CoVNb2O8 (Cmm2)

The starting structure is that of VNbO4 (Cm), with the V on one of its sites replaced by Co.

Method
VASP relaxed the atoms and the lattice in PBE+U, with PBE PAW potentials (O, V_pv, Co, Nb_pv), a 520 eV cutoff, Gaussian smearing of 0.05 eV, U = 3.25 eV on V d, U = 3.32 eV on Co d and 5×4×3 k-points along the computed cell's own vectors. r2SCAN was run once at that geometry, with no U, from the same starting spins. The spins are collinear and spin–orbit coupling is left out, so no moment has an orbital part. An atom's moment is the part within a sphere round it, so the atoms' moments needn't add up to the cell's. In a test, such moments on V to Ni lay typically 0.2 to 0.4 μB from measured ordered moments. In a test, a search of spin orders like the one below ended with antiparallel spins for three in four known antiferromagnets, and with parallel ones for seven in eight ferromagnets.

Computing times, on virtual CPUs of a shared Intel Xeon server
Method | k-points | Work | Runs | Total CPU time
PBE+U (VASP) | 5×4×3 | 1 cell of 24 atoms, relaxed | 20 | 36 h
r2SCAN (VASP) | 5×4×3 | 1 cell of 24 atoms, fixed geometry | 1 | 7.6 h
A total includes any relaxation, mostly from another method's geometry, and further runs for band edges, spin states, other properties or references, whose cells and meshes can differ.

A machine-learned potential finds that the relaxed structure, once disturbed, distorts and gains about 6 meV per atom or more. The PBE+U formation energy is against the pure elements, each relaxed by the same method but with no U on V or Co. It includes the fitted corrections of Wang et al. (2021) that the Materials Project uses: −0.687 eV for each O, −1.700 eV for each V and −1.638 eV for each Co. In a test on known compounds, such values lay typically 0.05 eV per atom from measured enthalpies, and over 0.18 in one case of ten. It doesn't show whether the crystal is stable against other compounds.

Structure
The crystal is orthorhombic (Cmm2). Its 24-atom cell in POSCAR format:
CoVNb2O8
1.0
-3.3098 3.3724 0
0 0 -6.1815
-6.6196 -6.7447 0
O V Co Nb
16 2 2 4
Direct
0.1995 0.4836 0.5997
0.2016 0.0267 0.6008
0.7984 0.0267 0.8992
0.8005 0.4836 0.9003
0.7 0.2557 0.65
0.6935 0.7531 0.6532
0.3 0.2557 0.85
0.3065 0.7531 0.8468
0.1995 0.4836 0.0997
0.2016 0.0267 0.1008
0.7984 0.0267 0.3992
0.8005 0.4836 0.4003
0.7 0.2557 0.15
0.6935 0.7531 0.1532
0.3 0.2557 0.35
0.3065 0.7531 0.3468
0 0.2542 0
0 0.2542 0.5
0 0.7527 0
0 0.7527 0.5
0.5 0.4929 0.75
0.5 0.989 0.75
0.5 0.4929 0.25
0.5 0.989 0.25

Spin moments in μB, in the same order of atoms:
PBE+U: 0.00 0.00 0.00 0.00 0.01 −0.01 −0.01 0.01 0.00 0.00 0.00 0.00 −0.01 0.01 0.01 −0.01 1.00 −1.00 2.70 −2.70 0.00 0.00 0.00 0.00
r2SCAN: 0.03 0.03 −0.03 −0.03 0.01 0.00 −0.01 0.00 −0.03 −0.03 0.03 0.03 −0.01 0.00 0.01 0.00 1.03 −1.03 0.83 −0.83 0.00 0.00 0.00 0.00

Results
Property | Method and value
Net spin moment of the 24-atom cell | PBE+U gives 0.00 μB, r2SCAN gives 0.00 μB
Formation energy | PBE+U gives −2.579 eV/atom
Volume | PBE+U gives 11.50 Å³ per atom

In PBE+U the state given has antiparallel spins that cancel, and a gap at the computed k-points. Its spins started with sizes of 3 μB on V and 0.6 μB on Co. The cell was doubled to hold this order. The crystal was first relaxed from a start with parallel spins, and two other patterns of signs were then tried at that geometry. The lower lay 155 meV per atom of Co or V below the first state, so it was relaxed in its turn and is the one given. The first had parallel spins, with a net moment of 8.00 μB for this cell. An order that wasn't tried may lie lower. The relaxation kept the symmetry of the atoms and their starting spins. Any distortions of under 0.02 Å were then averaged out. r2SCAN reached another spin state than PBE+U did.